Monoclinic Bi4Sb2S9 from first principles

Bi4Sb2S9 was modelled from Bi4Sb2Te9 (Cm; itself made from Bi2Te3 by substitution) by replacing Te by S.

We optimised the atoms and lattice with plane-wave r2SCAN+D3(BJ) in VASP, keeping the symmetry. We then ran the hybrid HSE06+D3(BJ) (VASP) on the result.

Computing times, on virtual CPUs of a shared Intel Xeon server
Method | k-points | One run
r2SCAN+D3(BJ) (VASP) | 7×7×7 | not given
r2SCAN+D3(BJ) (GPAW) | 7×7×7 | 53 min on 8 CPUs
HSE06+D3(BJ) (VASP) | 4×4×4 | not given
One run is the wall time to compute the 15-atom cell from scratch, at fixed geometry with those k-points, plus any analysis of its bands, orbitals and charges, which differs between methods.

Spin-orbit coupling is left out of the properties listed below, though the crystal holds Bi and Sb. The formation energy's elemental references include the S8 molecule.

The crystal is monoclinic (Cm). Its primitive cell in extended XYZ format, in Å:
15
Lattice="0 -3.9704 0 -9.3957 1.9852 -0.042 -1.2175 1.9852 -10.2559" pbc="T T T"
Sb -2.534 -1.985 -5.529
Sb -2.91 0 -8.902
S -6.37 -1.985 -2.711
S -0.062 0 -0.017
S -3.364 -1.985 -0.612
S -6.815 0 -6.132
S -0.446 -1.985 -3.382
S -3.783 0 -4.31
S -7.211 1.985 -9.531
S -0.819 0 -6.818
S -4.145 1.985 -7.6
Bi -2.104 0 -2.048
Bi -7.677 0 -1.4
Bi -8.119 1.985 -4.826
Bi -8.54 0 -8.225

At 0 K, the machine-learned potential PET-OMat-S+D3(BJ) finds no imaginary vibration in a supercell of 60 atoms.

Property | Method and value
Band gap (eV) | r2SCAN+D3(BJ) gives 0.80, HSE06+D3(BJ) gives 1.08
Formation energy (eV/atom) | r2SCAN+D3(BJ) gives −0.413
Volume per atom (Å³) | r2SCAN+D3(BJ) gives 25.49
Harmonic-mean electron mass (m_e) | r2SCAN+D3(BJ) gives 0.231

In r2SCAN+D3(BJ) the gap is direct; the valence edge is mainly S p; the conduction edge is mainly Bi p, S s and Sb p. Rev-vdW-DF2 in the program VASP disagrees on the band gap, giving 0.45 eV.